Relaxed structures: K4H3Cl

In K4H3Cl, one Cl atom in 8 was replaced by S or Br. All runs used one cell of 64 atoms, in which the atoms and the lattice relaxed.

K4H3Cl (Cmmm), relaxed in HSE06:
{"group": "Cmmm", "cell": {"a": 8.356, "b": 11.812, "c": 4.166}, "sites": [["Cl", "2d", 0, 0, 0.5], ["H", "2c", 0, 0.5, 0.5], ["H", "4e", 0.25, 0.25, 0], ["K", "4g", 0.2325, 0.5, 0], ["K", "4j", 0, 0.2582, 0.5]]}

K4H3Cl (Cmmm), relaxed in PBEsol:
{"group": "Cmmm", "cell": {"a": 8.246, "b": 11.655, "c": 4.109}, "sites": [["Cl", "2d", 0, 0, 0.5], ["H", "2c", 0, 0.5, 0.5], ["H", "4e", 0.25, 0.25, 0], ["K", "4g", 0.2323, 0.5, 0], ["K", "4j", 0, 0.2583, 0.5]]}

K4H3Cl (Cmmm), relaxed in r2SCAN+rVV10:
{"group": "Cmmm", "cell": {"a": 8.258, "b": 11.674, "c": 4.116}, "sites": [["Cl", "2d", 0, 0, 0.5], ["H", "2c", 0, 0.5, 0.5], ["H", "4e", 0.25, 0.25, 0], ["K", "4g", 0.2315, 0.5, 0], ["K", "4j", 0, 0.2587, 0.5]]}

K4H3Cl (Cmmm), relaxed in HISS:
{"group": "Cmmm", "cell": {"a": 8.312, "b": 11.749, "c": 4.143}, "sites": [["Cl", "2d", 0, 0, 0.5], ["H", "2c", 0, 0.5, 0.5], ["H", "4e", 0.25, 0.25, 0], ["K", "4g", 0.2324, 0.5, 0], ["K", "4j", 0, 0.2582, 0.5]]}

S substituting for Cl in K4H3Cl (Cmmm), 1 in 8, spin-polarized, relaxed in HSE06:
{"group": "Fmmm", "cell": {"a": 16.612, "b": 16.786, "c": 23.68}, "sites": [["Cl", "4a", 0, 0, 0], ["Cl", "8c", 0, 0.25, 0.25], ["Cl", "8f", 0.25, 0.25, 0.25], ["Cl", "8g", 0.2446, 0, 0.5], ["H", "8d", 0.25, 0, 0.25], ["H", "8e", 0.25, 0.25, 0], ["H", "8h", 0, 0.2461, 0], ["H", "8i", 0, 0, 0.249], ["H", "32p", 0.1254, 0.1245, 0.1246], ["H", "32p", 0.1257, 0.1262, 0.3743], ["K", "8i", 0, 0, 0.1289], ["K", "8i", 0, 0, 0.3689], ["K", "16j", 0.25, 0.25, 0.1214], ["K", "16m", 0, 0.2498, 0.121], ["K", "16n", 0.2487, 0, 0.3711], ["K", "16o", 0.1243, 0.1387, 0.5], ["K", "16o", 0.1263, 0.1319, 0], ["K", "32p", 0.1252, 0.1164, 0.2494], ["S", "4b", 0, 0, 0.5]]}

S substituting for Cl in K4H3Cl (Cmmm), 1 in 8, spin-polarized, relaxed in PBEsol:
{"group": "Fmmm", "cell": {"a": 16.475, "b": 16.505, "c": 23.317}, "sites": [["Cl", "4a", 0, 0, 0], ["Cl", "8c", 0, 0.25, 0.25], ["Cl", "8f", 0.25, 0.25, 0.25], ["Cl", "8g", 0.2474, 0, 0], ["H", "8d", 0.25, 0, 0.25], ["H", "8e", 0.25, 0.25, 0], ["H", "8h", 0, 0.2472, 0], ["H", "8i", 0, 0, 0.2491], ["H", "32p", 0.1249, 0.1252, 0.1252], ["H", "32p", 0.1268, 0.1261, 0.3729], ["K", "8i", 0, 0, 0.1289], ["K", "8i", 0, 0, 0.3711], ["K", "16j", 0.25, 0.25, 0.1208], ["K", "16m", 0, 0.2485, 0.3795], ["K", "16n", 0.2492, 0, 0.3711], ["K", "16o", 0.1246, 0.1343, 0], ["K", "16o", 0.1248, 0.1327, 0.5], ["K", "32p", 0.125, 0.1163, 0.2494], ["S", "4b", 0, 0, 0.5]]}

S substituting for Cl in K4H3Cl (Cmmm), 1 in 8, spin-polarized, relaxed in r2SCAN:
{"group": "Fmmm", "cell": {"a": 16.56, "b": 16.703, "c": 23.579}, "sites": [["Cl", "4a", 0, 0, 0], ["Cl", "8c", 0, 0.25, 0.25], ["Cl", "8f", 0.25, 0.25, 0.25], ["Cl", "8g", 0.2465, 0, 0.5], ["H", "8d", 0.25, 0, 0.25], ["H", "8e", 0.25, 0.25, 0], ["H", "8h", 0, 0.2462, 0], ["H", "8i", 0, 0, 0.2488], ["H", "32p", 0.1254, 0.1247, 0.1248], ["H", "32p", 0.1258, 0.126, 0.374], ["K", "8i", 0, 0, 0.1289], ["K", "8i", 0, 0, 0.369], ["K", "16j", 0.25, 0.25, 0.1212], ["K", "16m", 0, 0.2499, 0.3792], ["K", "16n", 0.2489, 0, 0.371], ["K", "16o", 0.1242, 0.1373, 0.5], ["K", "16o", 0.126, 0.1325, 0], ["K", "32p", 0.1251, 0.1163, 0.2493], ["S", "4b", 0, 0, 0.5]]}

S substituting for Cl in K4H3Cl (Cmmm), 1 in 8, spin-polarized, relaxed in r2SCAN+rVV10:
{"group": "Fmmm", "cell": {"a": 16.427, "b": 16.577, "c": 23.395}, "sites": [["Cl", "4a", 0, 0, 0], ["Cl", "8c", 0, 0.25, 0.25], ["Cl", "8f", 0.25, 0.25, 0.25], ["Cl", "8g", 0.2462, 0, 0.5], ["H", "8d", 0.25, 0, 0.25], ["H", "8e", 0.25, 0.25, 0], ["H", "8h", 0, 0.2462, 0], ["H", "8i", 0, 0, 0.2486], ["H", "32p", 0.1254, 0.1248, 0.1247], ["H", "32p", 0.1258, 0.126, 0.374], ["K", "8i", 0, 0, 0.129], ["K", "8i", 0, 0, 0.3687], ["K", "16j", 0.25, 0.25, 0.121], ["K", "16m", 0, 0.2497, 0.3794], ["K", "16n", 0.2487, 0, 0.3708], ["K", "16o", 0.1243, 0.1377, 0.5], ["K", "16o", 0.1261, 0.1328, 0], ["K", "32p", 0.1251, 0.1159, 0.2492], ["S", "4b", 0, 0, 0.5]]}

S substituting for Cl in K4H3Cl (Cmmm), 1 in 8, spin-polarized, relaxed in HISS:
{"group": "Fmmm", "cell": {"a": 16.521, "b": 16.695, "c": 23.555}, "sites": [["Cl", "4a", 0, 0, 0], ["Cl", "8c", 0, 0.25, 0.25], ["Cl", "8f", 0.25, 0.25, 0.25], ["Cl", "8g", 0.2446, 0, 0.5], ["H", "8d", 0.25, 0, 0.25], ["H", "8e", 0.25, 0.25, 0], ["H", "8h", 0, 0.2463, 0], ["H", "8i", 0, 0, 0.2488], ["H", "32p", 0.1254, 0.1246, 0.1246], ["H", "32p", 0.1257, 0.126, 0.3742], ["K", "8i", 0, 0, 0.1289], ["K", "8i", 0, 0, 0.3686], ["K", "16j", 0.25, 0.25, 0.1214], ["K", "16m", 0, 0.25, 0.379], ["K", "16n", 0.2486, 0, 0.371], ["K", "16o", 0.1246, 0.1389, 0.5], ["K", "16o", 0.1263, 0.1319, 0], ["K", "32p", 0.1252, 0.1164, 0.2494], ["S", "4b", 0, 0, 0.5]]}

Br substituting for Cl in K4H3Cl (Cmmm), 1 in 8, relaxed in HSE06:
{"group": "Fmmm", "cell": {"a": 16.705, "b": 16.756, "c": 23.684}, "sites": [["Br", "4b", 0, 0, 0.5], ["Cl", "4a", 0, 0, 0], ["Cl", "8c", 0, 0.25, 0.25], ["Cl", "8f", 0.25, 0.25, 0.25], ["Cl", "8g", 0.2498, 0, 0], ["H", "8d", 0.25, 0, 0.25], ["H", "8e", 0.25, 0.25, 0], ["H", "8h", 0, 0.249, 0], ["H", "8i", 0, 0, 0.2489], ["H", "32p", 0.1251, 0.1252, 0.1248], ["H", "32p", 0.1257, 0.1255, 0.374], ["K", "8i", 0, 0, 0.1288], ["K", "8i", 0, 0, 0.3673], ["K", "16j", 0.25, 0.25, 0.1215], ["K", "16m", 0, 0.2492, 0.3791], ["K", "16n", 0.2491, 0, 0.371], ["K", "16o", 0.1246, 0.1331, 0], ["K", "16o", 0.1283, 0.137, 0.5], ["K", "32p", 0.1253, 0.1166, 0.2492]]}

Br substituting for Cl in K4H3Cl (Cmmm), 1 in 8, relaxed in PBEsol:
{"group": "Fmmm", "cell": {"a": 16.475, "b": 16.533, "c": 23.367}, "sites": [["Br", "4b", 0, 0, 0.5], ["Cl", "4a", 0, 0, 0], ["Cl", "8c", 0, 0.25, 0.25], ["Cl", "8f", 0.25, 0.25, 0.25], ["Cl", "8g", 0.2499, 0, 0], ["H", "8d", 0.25, 0, 0.25], ["H", "8e", 0.25, 0.25, 0], ["H", "8h", 0, 0.2491, 0], ["H", "8i", 0, 0, 0.2488], ["H", "32p", 0.1251, 0.1252, 0.1247], ["H", "32p", 0.1256, 0.1255, 0.374], ["K", "8i", 0, 0, 0.1288], ["K", "8i", 0, 0, 0.3673], ["K", "16j", 0.25, 0.25, 0.1214], ["K", "16m", 0, 0.2491, 0.3792], ["K", "16n", 0.2491, 0, 0.371], ["K", "16o", 0.1247, 0.1332, 0], ["K", "16o", 0.1283, 0.1371, 0.5], ["K", "32p", 0.1252, 0.1165, 0.2491]]}

Br substituting for Cl in K4H3Cl (Cmmm), 1 in 8, relaxed in r2SCAN:
{"group": "Fmmm", "cell": {"a": 16.637, "b": 16.683, "c": 23.587}, "sites": [["Br", "4b", 0, 0, 0.5], ["Cl", "4a", 0, 0, 0], ["Cl", "8c", 0, 0.25, 0.25], ["Cl", "8f", 0.25, 0.25, 0.25], ["Cl", "8g", 0.2498, 0, 0], ["H", "8d", 0.25, 0, 0.25], ["H", "8e", 0.25, 0.25, 0], ["H", "8h", 0, 0.2491, 0], ["H", "8i", 0, 0, 0.2487], ["H", "32p", 0.1251, 0.1252, 0.1247], ["H", "32p", 0.1256, 0.1255, 0.374], ["K", "8i", 0, 0, 0.1289], ["K", "8i", 0, 0, 0.3672], ["K", "16j", 0.25, 0.25, 0.1214], ["K", "16m", 0, 0.2491, 0.3792], ["K", "16n", 0.2492, 0, 0.371], ["K", "16o", 0.1246, 0.1333, 0], ["K", "16o", 0.1283, 0.1371, 0.5], ["K", "32p", 0.1252, 0.1165, 0.2491]]}

Br substituting for Cl in K4H3Cl (Cmmm), 1 in 8, relaxed in r2SCAN+rVV10:
{"group": "Fmmm", "cell": {"a": 16.503, "b": 16.556, "c": 23.405}, "sites": [["Br", "4b", 0, 0, 0.5], ["Cl", "4a", 0, 0, 0], ["Cl", "8c", 0, 0.25, 0.25], ["Cl", "8f", 0.25, 0.25, 0.25], ["Cl", "8g", 0.2499, 0, 0], ["H", "8d", 0.25, 0, 0.25], ["H", "8e", 0.25, 0.25, 0], ["H", "8h", 0, 0.2492, 0], ["H", "8i", 0, 0, 0.2486], ["H", "32p", 0.1251, 0.1252, 0.1247], ["H", "32p", 0.1256, 0.1255, 0.374], ["K", "8i", 0, 0, 0.129], ["K", "8i", 0, 0, 0.367], ["K", "16j", 0.25, 0.25, 0.1212], ["K", "16m", 0, 0.2491, 0.3794], ["K", "16n", 0.2492, 0, 0.3708], ["K", "16o", 0.1247, 0.1336, 0], ["K", "16o", 0.1283, 0.1375, 0.5], ["K", "32p", 0.1252, 0.1161, 0.2491]]}

Br substituting for Cl in K4H3Cl (Cmmm), 1 in 8, relaxed in HISS:
{"group": "Fmmm", "cell": {"a": 16.611, "b": 16.666, "c": 23.557}, "sites": [["Br", "4b", 0, 0, 0.5], ["Cl", "4a", 0, 0, 0], ["Cl", "8c", 0, 0.25, 0.25], ["Cl", "8f", 0.25, 0.25, 0.25], ["Cl", "8g", 0.2498, 0, 0], ["H", "8d", 0.25, 0, 0.25], ["H", "8e", 0.25, 0.25, 0], ["H", "8h", 0, 0.2491, 0], ["H", "8i", 0, 0, 0.2488], ["H", "32p", 0.1251, 0.1252, 0.1247], ["H", "32p", 0.1257, 0.1255, 0.374], ["K", "8i", 0, 0, 0.1288], ["K", "8i", 0, 0, 0.3673], ["K", "16j", 0.25, 0.25, 0.1215], ["K", "16m", 0, 0.2491, 0.3791], ["K", "16n", 0.2491, 0, 0.371], ["K", "16o", 0.1246, 0.1331, 0], ["K", "16o", 0.1283, 0.1371, 0.5], ["K", "32p", 0.1253, 0.1166, 0.2491]]}
